Computed properties of NbCo2Ge (Fm-3m)

NbCo2Ge was built from NbCo2Sn (Fm-3m) by replacing Sn by Ge.

Method
The geometry is from r2SCAN (VASP, 500 eV cutoff) under symmetry constraints. Single-point runs followed with the hybrid HSE06 (VASP). Values from PBEsol (VASP) follow a separate relaxation.

Computing times, on virtual CPUs of a shared AMD EPYC server
Method | k-points | One run
r2SCAN (VASP) | 10×10×10 | not given
PBEsol (VASP) | 10×10×10 | not given
rMGGAC (VASP) | 10×10×10 | not given
SCAN (VASP) | 10×10×10 | not given
HSE06 (VASP) | 8×8×8 | not given
RPA@PBEsol (VASP) | n/a | not given
PBEsol+DMFT (w2dynamics) | 18×18×18 | 13 min on 8 CPUs
One run is the wall time to compute the 4-atom cell from scratch, at fixed geometry with those k-points, plus any analysis of its bands, orbitals and charges, which differs between methods. HSE06 (VASP) takes its exact exchange from every second k-point along each axis. The RPA's time for a cell covers about twenty starts of its program, on the primitive cell and several k-meshes, which count as one run. DMFT's k-points and times are for primitive cells, which can have fewer atoms, and one run covers its bands and all the iterations of its loop.

A machine-learned potential finds that this structure, once disturbed, distorts and gains at least 53 meV per atom. r2SCAN tends to overstate a metal's moments. Optical values are for the mean permittivity over polarisations, from direct transitions, broadened by 0.1 eV or more, and lack excitons, local fields and phonons. They have a k-mesh of their own (18×18×18), which can leave them a few per cent off. Free electrons have Gaussian fillings of 0.2 eV here, and an assumed damping of 0.1 eV. In tests on known metals, the reflectance of orange or red light was typically 5 points off, but up to 30 in coloured ones such as copper and gold. HSE06 tends to make a metal's bands too wide and its moments too large, so a GGA is often nearer to measurement. Bulk NbCo2Ge was computed with parallel spins. At its relaxed geometry under PBEsol, the lower of two antiparallel starts ends about 35 meV per magnetic atom higher, and no other order was tried. That test may not hold for r2SCAN, which finds much larger moments.

Structure
data_NbCo2Ge
_symmetry_space_group_name_H-M 'Fm-3m'
_symmetry_Int_Tables_number 225
_cell_length_a 5.937
_cell_length_b 5.937
_cell_length_c 5.937
_cell_angle_alpha 90
_cell_angle_beta 90
_cell_angle_gamma 90
loop_
_atom_site_label
_atom_site_fract_x
_atom_site_fract_y
_atom_site_fract_z
Co1 0.25 0.25 0.25
Nb1 0 0 0
Ge1 0 0 0.5

Properties
Property | r2SCAN | HSE06 | PBEsol
Formation energy (eV/atom) | −0.229 | n/a | −0.259
Spin moment per atom (μB) | 0.75 | 0.75 | 0.40
Volume per atom (Å³) | 13.08 | n/a | 12.67
Reflectance at 589 nm (%) | 52.6 | n/a | 56.2
Refractive index at 589 nm | 5.99 | n/a | 4.93

It has no band gap in r2SCAN, and the states at the Fermi level are mainly Nb d and Co d. It has none in HSE06 either. Dynamical mean-field theory (PBEsol+DMFT in w2dynamics; U = 7.3 eV and J = 0.88 eV on Co d; U = 3 eV and J = 0.48 eV on Nb d) describes the paramagnet at 600 K. Such results depend on U and J. The paramagnet is a metal whose quasiparticles are damped, so its mass enhancement is rough. It has a mass enhancement of 1.8 and no large unscreened d moment.

Stability
At 0 K, PBEsol finds no imaginary vibration at the zone centre, though the machine-learned potential MACE-MPA-0 finds it unstable against strain. The RPA's numerical error is about 5 meV per atom in a crystal with a clear gap and 15 in one without (40 in a magnetic metal), or at times three times that, so it doesn't resolve smaller differences. Its formation energies count from magnetic elements whose own energies can be 0.1 to 0.2 eV per atom off. In RPA@PBEsol (VASP), at the r2SCAN geometry and so with some strain energy, this crystal's formation energy from the elements is −0.170 eV/atom.